Relaxed structures: MgCdHg2Se4

In MgCdHg2Se4, every Se atom was replaced by S or Te. Each began in the structure of MgCdHg2Se4, and the atoms and the lattice relaxed within its symmetry.

MgCdHg2Se4 (P3m1), relaxed in r2SCAN (our DFT code):
{"group": "P3m1", "cell": {"a": 4.329, "c": 14.087}, "sites": [["Cd", "1c", "2/3", "1/3", 0.995], ["Hg", "1a", 0, 0, 0.2496], ["Hg", "1c", "2/3", "1/3", 0.5062], ["Mg", "1a", 0, 0, 0.7484], ["Se", "1a", 0, 0, 0.4397], ["Se", "1a", 0, 0, 0.9319], ["Se", "1c", "2/3", "1/3", 0.1842], ["Se", "1c", "2/3", "1/3", 0.6967]]}

MgCdHg2Se4 (P3m1), relaxed in PBEsol (our DFT code):
{"group": "P3m1", "cell": {"a": 4.304, "c": 13.971}, "sites": [["Cd", "1c", "2/3", "1/3", 0.9955], ["Hg", "1a", 0, 0, 0.2492], ["Hg", "1c", "2/3", "1/3", 0.5054], ["Mg", "1a", 0, 0, 0.7483], ["Se", "1a", 0, 0, 0.4395], ["Se", "1a", 0, 0, 0.9332], ["Se", "1c", "2/3", "1/3", 0.1848], ["Se", "1c", "2/3", "1/3", 0.6958]]}

MgCdHg2Se4 (P3m1), relaxed in r2SCAN+SOC (our DFT code):
{"group": "P3m1", "cell": {"a": 4.321, "c": 14.06}, "sites": [["Cd", "1c", "2/3", "1/3", 0.9956], ["Hg", "1a", 0, 0, 0.25], ["Hg", "1c", "2/3", "1/3", 0.5057], ["Mg", "1a", 0, 0, 0.748], ["Se", "1a", 0, 0, 0.4398], ["Se", "1a", 0, 0, 0.9318], ["Se", "1c", "2/3", "1/3", 0.185], ["Se", "1c", "2/3", "1/3", 0.6959]]}

MgCdHg2Se4 (P3m1), relaxed in r2SCAN-L (VASP):
{"group": "P3m1", "cell": {"a": 4.349, "c": 14.172}, "sites": [["Cd", "1c", "2/3", "1/3", 0.9935], ["Hg", "1a", 0, 0, 0.2497], ["Hg", "1c", "2/3", "1/3", 0.5084], ["Mg", "1a", 0, 0, 0.7482], ["Se", "1a", 0, 0, 0.4402], ["Se", "1a", 0, 0, 0.9299], ["Se", "1c", "2/3", "1/3", 0.1823], ["Se", "1c", "2/3", "1/3", 0.6995]]}

MgCdHg2S4 (P3m1), relaxed in r2SCAN (our DFT code):
{"group": "P3m1", "cell": {"a": 4.145, "c": 13.462}, "sites": [["Cd", "1c", "2/3", "1/3", 0.994], ["Hg", "1a", 0, 0, 0.2495], ["Hg", "1c", "2/3", "1/3", 0.5071], ["Mg", "1a", 0, 0, 0.7485], ["S", "1a", 0, 0, 0.4401], ["S", "1a", 0, 0, 0.9309], ["S", "1c", "2/3", "1/3", 0.1835], ["S", "1c", "2/3", "1/3", 0.6981]]}

MgCdHg2S4 (P3m1), relaxed in PBEsol (our DFT code):
{"group": "P3m1", "cell": {"a": 4.12, "c": 13.332}, "sites": [["Cd", "1c", "2/3", "1/3", 0.9944], ["Hg", "1a", 0, 0, 0.249], ["Hg", "1c", "2/3", "1/3", 0.5062], ["Mg", "1a", 0, 0, 0.7482], ["S", "1a", 0, 0, 0.44], ["S", "1a", 0, 0, 0.9323], ["S", "1c", "2/3", "1/3", 0.1842], ["S", "1c", "2/3", "1/3", 0.6973]]}

MgCdHg2S4 (P3m1), relaxed in r2SCAN-L (VASP):
{"group": "P3m1", "cell": {"a": 4.154, "c": 13.542}, "sites": [["Cd", "1c", "2/3", "1/3", 0.9925], ["Hg", "1a", 0, 0, 0.2499], ["Hg", "1c", "2/3", "1/3", 0.5095], ["Mg", "1a", 0, 0, 0.7486], ["S", "1a", 0, 0, 0.4405], ["S", "1a", 0, 0, 0.9287], ["S", "1c", "2/3", "1/3", 0.1814], ["S", "1c", "2/3", "1/3", 0.7007]]}

MgCdHg2Te4 (P3m1), relaxed in r2SCAN (our DFT code):
{"group": "P3m1", "cell": {"a": 4.627, "c": 15.125}, "sites": [["Cd", "1c", "2/3", "1/3", 0.9983], ["Hg", "1a", 0, 0, 0.2503], ["Hg", "1c", "2/3", "1/3", 0.5029], ["Mg", "1a", 0, 0, 0.7487], ["Te", "1a", 0, 0, 0.4386], ["Te", "1a", 0, 0, 0.9346], ["Te", "1c", "2/3", "1/3", 0.1864], ["Te", "1c", "2/3", "1/3", 0.6918]]}

MgCdHg2Te4 (P3m1), relaxed in r2SCAN+SOC (our DFT code):
{"group": "P3m1", "cell": {"a": 4.618, "c": 15.104}, "sites": [["Cd", "1c", "2/3", "1/3", 0.9988], ["Hg", "1a", 0, 0, 0.2506], ["Hg", "1c", "2/3", "1/3", 0.5024], ["Mg", "1a", 0, 0, 0.7484], ["Te", "1a", 0, 0, 0.4386], ["Te", "1a", 0, 0, 0.9346], ["Te", "1c", "2/3", "1/3", 0.1872], ["Te", "1c", "2/3", "1/3", 0.691]]}

MgCdHg2Te4 (P3m1), relaxed in r2SCAN-L (VASP):
{"group": "P3m1", "cell": {"a": 4.642, "c": 15.183}, "sites": [["Cd", "1c", "2/3", "1/3", 0.9966], ["Hg", "1a", 0, 0, 0.2499], ["Hg", "1c", "2/3", "1/3", 0.5049], ["Mg", "1a", 0, 0, 0.7492], ["Te", "1a", 0, 0, 0.4389], ["Te", "1a", 0, 0, 0.9331], ["Te", "1c", "2/3", "1/3", 0.1846], ["Te", "1c", "2/3", "1/3", 0.6946]]}

MgCdHg2S4 (P3m1), held on the lattice of MgCdHg2Se4, relaxed in r2SCAN (our DFT code):
{"group": "P3m1", "cell": {"a": 4.329, "c": 14.087}, "sites": [["Cd", "1c", "2/3", "1/3", 0.9944], ["Hg", "1a", 0, 0, 0.2488], ["Hg", "1c", "2/3", "1/3", 0.5055], ["Mg", "1a", 0, 0, 0.7497], ["S", "1a", 0, 0, 0.4401], ["S", "1a", 0, 0, 0.9322], ["S", "1c", "2/3", "1/3", 0.1841], ["S", "1c", "2/3", "1/3", 0.6969]]}

MgCdHg2S4 (P3m1), held on the lattice of MgCdHg2Se4, relaxed in PBEsol (our DFT code):
{"group": "P3m1", "cell": {"a": 4.304, "c": 13.971}, "sites": [["Cd", "1c", "2/3", "1/3", 0.9954], ["Hg", "1a", 0, 0, 0.2487], ["Hg", "1c", "2/3", "1/3", 0.5045], ["Mg", "1a", 0, 0, 0.7492], ["S", "1a", 0, 0, 0.4398], ["S", "1a", 0, 0, 0.9337], ["S", "1c", "2/3", "1/3", 0.1851], ["S", "1c", "2/3", "1/3", 0.6954]]}
